Crystal record: La2GaAlS6 (C2/m)

This crystal was derived from La2GaAlO6 (C2/m; itself made from LaGaO3 by substitution) by replacing O by S.

VASP relaxed the cell in LDA, with PBE PAW potentials (Al, S, Ga_d, La), a 520 eV cutoff, Gaussian smearing of 0.02 eV. That geometry also served for SCAN (VASP). A copy was also relaxed with the machine-learned potential MACE-MPA-0.

Computing times, on virtual CPUs of a shared server
Method | k-points | One run
LDA (VASP) | 5×5×5 | 5.7 min on 1 CPU
SCAN (VASP) | 5×5×5 | 8.8 min on 4 CPUs
MACE-MPA-0 | n/a | under 1 s on 1 CPU
One run is the wall time to compute the 10-atom cell from scratch, at fixed geometry with those k-points, plus any analysis of its bands, orbitals and charges, which differs between methods.

A machine-learned potential finds that this structure, once disturbed, distorts and gains at least 55 meV per atom. The formation energy's elemental references include the S8 molecule.

Method | Band gap (eV) | Formation energy (eV/atom) | Volume per atom (Å³) | Harmonic-mean electron mass (m_e)
LDA | 0.61 | −1.562 | 20.00 | 0.432
MACE-MPA-0 | n/a | −1.406 | 21.21 | n/a
SCAN | 1.06 | n/a | n/a | 0.460

In LDA the gap is direct; the valence edge is mainly S p; the conduction edge is mainly Ga s, La d and S p. The hybrid HSE06@PBE in the program GPAW has no result, as it didn't converge within the allowed steps.

At 0 K, MACE-MPA-0 finds it unstable, with imaginary vibration at the zone centre (down to 35i cm⁻¹).

The crystal is monoclinic (C2/m). Its primitive cell in POSCAR format:
La2GaAlS6
1.0
-3.2241 5.6705 0.0427
3.2241 5.6705 0.0427
0 -3.8751 -5.5002
S Al Ga La
6 1 1 2
Direct
0.3043 0.8064 0.3083
0.6957 0.1936 0.6917
0.8064 0.3043 0.3083
0.1936 0.6957 0.6917
0.7514 0.7514 0.1558
0.2486 0.2486 0.8442
0 0 0.5
0.5 0.5 0
0.2519 0.2519 0.2682
0.7481 0.7481 0.7318